Crystal record: NiInBi (P63mc)

NiInBi was derived from AuInBi (P63mc) by replacing Au by Ni.

We optimised the atoms and lattice with plane-wave r2SCAN in our DFT code, keeping the symmetry. For comparison we relaxed it with the hybrid HSE06 (our DFT code), PBEsol (our DFT code) and the machine-learned potential PET-OMat-S.

Computing times, on virtual CPUs of a shared AMD EPYC server
Method | k-points | One run
r2SCAN (our DFT code) | 10×10×5 | 51 s on 1 CPU
PBEsol (our DFT code) | 10×10×5 | 32 s on 1 CPU
r2SCAN+rVV10 (our DFT code) | 10×10×5 | 34 s on 1 CPU
MS-B86bl (VASP) | 10×10×5 | not given
HSE06 (our DFT code) | 8×8×4 | 73 s on 4 CPUs
PET-OMat-S | n/a | under 1 s on 1 CPU
PBEsol+DMFT (w2dynamics) | 10×10×6 | not given
One run is the wall time to compute the 6-atom cell from scratch, at fixed geometry with those k-points, plus any analysis of its bands, orbitals and charges, which differs between methods. DMFT's k-points and times are for primitive cells, which can have fewer atoms, and one run covers its bands and all the iterations of its loop.

The properties listed below are for a state with no moment on Ni. HSE06 tends to make a metal's bands too wide and its moments too large, so a GGA is often nearer to measurement. The density of states is a broadened average over interpolated bands, and can be 20% or more from the value at the Fermi level itself.

The crystal is hexagonal (P63mc). Its primitive cell in extended XYZ format, in Å:
6
Lattice="4.3613 0 0 -2.1807 3.777 0 0 0 8.1063" pbc="T T T"
In 0 0 0.802
In 0 0 4.855
Ni 0 2.518 0.16
Ni 2.181 1.259 4.213
Bi 0 2.518 2.889
Bi 2.181 1.259 6.942

At 0 K, r2SCAN finds no imaginary vibration at the zone centre. In r2SCAN it is unstable against its elements.

Property | r2SCAN | HSE06 | PBEsol | PET-OMat-S
Formation energy (eV/atom) | 0.054 | −0.008 | 0.035 | 0.051
Volume per atom (Å³) | 22.26 | 21.98 | 21.71 | 22.86
Bulk modulus (GPa) | n/a | 69 | 72 | 62
Density of states at E_F (states/eV per atom) | 0.53 | 0.43 | 0.57 | n/a
Shear modulus (GPa) | n/a | 25 | n/a | 25
Debye temperature from elasticity (K) | n/a | 192 | n/a | 191
Highest phonon at Γ (cm⁻¹) | 185 | 180 | 186 | 178

It has no band gap in r2SCAN, and the states at the Fermi level are mainly Ni d and Bi p. It has none in HSE06 either. Dynamical mean-field theory (PBEsol+DMFT in w2dynamics; U = 8.5 eV and J = 0.93 eV on Ni d) describes the paramagnet at 600 K. Such results depend on U and J. The paramagnet is a Fermi liquid. It has a mass enhancement of 1.2 and no large unscreened d moment.